Relaxed structures: KBe2BO3F2

Biaxial strain was applied to KBe2BO3F2 in the (0001) plane. Positive strain is tensile. The atoms and the rest of the lattice relaxed, so that the only stress is the imposed one.

KBe2BO3F2 (R32), -0.75% biaxial strain in the (0001) plane, relaxed in PBE (VASP):
{"group": "R32", "cell": {"a": 4.425, "c": 19.649}, "sites": [["B", "3b", 0, 0, 0.5], ["Be", "6c", 0, 0, 0.1965], ["F", "6c", 0, 0, 0.2752], ["K", "3a", 0, 0, 0], ["O", "9e", 0, 0.6893, 0.5]]}

KBe2BO3F2 (R32), -1.5% biaxial strain in the (0001) plane, relaxed in PBE (VASP):
{"group": "R32", "cell": {"a": 4.392, "c": 19.809}, "sites": [["B", "3b", 0, 0, 0.5], ["Be", "6c", 0, 0, 0.1967], ["F", "6c", 0, 0, 0.2749], ["K", "3a", 0, 0, 0], ["O", "9e", 0, 0.688, 0.5]]}

KBe2BO3F2 (R32), -2.25% biaxial strain in the (0001) plane, relaxed in PBE (VASP):
{"group": "R32", "cell": {"a": 4.358, "c": 19.971}, "sites": [["B", "3b", 0, 0, 0.5], ["Be", "6c", 0, 0, 0.197], ["F", "6c", 0, 0, 0.2746], ["K", "3a", 0, 0, 0], ["O", "9e", 0, 0.6866, 0.5]]}

KBe2BO3F2 (R32), -2.25% biaxial strain in the (0001) plane, other dimensions held, relaxed in PBE (VASP):
{"group": "R32", "cell": {"a": 4.358, "c": 19.493}, "sites": [["B", "3b", 0, 0, 0.5], ["Be", "6c", 0, 0, 0.1975], ["F", "6c", 0, 0, 0.2767], ["K", "3a", 0, 0, 0], ["O", "9e", 0, 0.6867, 0.5]]}
